Relaxed structures: Co3NiSi8

In Co3NiSi8, one Co atom in 6 was replaced by Mn, Fe or Cu. All runs used one cell of 24 atoms, in which the atoms and the lattice relaxed.

Co3NiSi8 (Pm-3m), relaxed in SCAN (GPAW):
{"group": "Pm-3m", "cell": {"a": 5.32}, "sites": [["Co", "3c", 0, 0.5, 0.5], ["Ni", "1a", 0, 0, 0], ["Si", "8g", 0.2518, 0.2518, 0.2518]]}

Mn substituting for Co in Co3NiSi8 (Pm-3m), 1 in 6, spin-polarized, relaxed in PBEsol (VASP):
{"group": "I4/mmm", "cell": {"a": 7.541, "c": 10.689}, "sites": [["Co", "2a", 0, 0, 0], ["Co", "8f", 0.25, 0.25, 0.25], ["Mn", "2b", 0, 0, 0.5], ["Ni", "4c", 0, 0.5, 0], ["Si", "16n", 0, 0.2477, 0.1258], ["Si", "16n", 0, 0.2485, 0.3733]]}

Fe substituting for Co in Co3NiSi8 (Pm-3m), 1 in 6, relaxed in PBEsol (VASP):
{"group": "I4/mmm", "cell": {"a": 7.533, "c": 10.65}, "sites": [["Co", "2a", 0, 0, 0], ["Co", "8f", 0.25, 0.25, 0.25], ["Fe", "2b", 0, 0, 0.5], ["Ni", "4c", 0, 0.5, 0], ["Si", "16n", 0, 0.247, 0.3742], ["Si", "16n", 0, 0.2481, 0.126]]}

Cu substituting for Co in Co3NiSi8 (Pm-3m), 1 in 6, relaxed in PBEsol (VASP):
{"group": "I4/mmm", "cell": {"a": 7.558, "c": 10.694}, "sites": [["Co", "2a", 0, 0, 0], ["Co", "8f", 0.25, 0.25, 0.25], ["Cu", "2b", 0, 0, 0.5], ["Ni", "4c", 0, 0.5, 0], ["Si", "16n", 0, 0.2461, 0.1251], ["Si", "16n", 0, 0.2557, 0.3701]]}

Cu substituting for Co in Co3NiSi8 (Pm-3m), 1 in 6, relaxed in SCAN (GPAW):
{"group": "I4/mmm", "cell": {"a": 7.551, "c": 10.689}, "sites": [["Co", "2a", 0, 0, 0], ["Co", "8f", 0.25, 0.25, 0.25], ["Cu", "2b", 0, 0, 0.5], ["Ni", "4c", 0, 0.5, 0], ["Si", "16n", 0, 0.2462, 0.125], ["Si", "16n", 0, 0.2558, 0.3703]]}
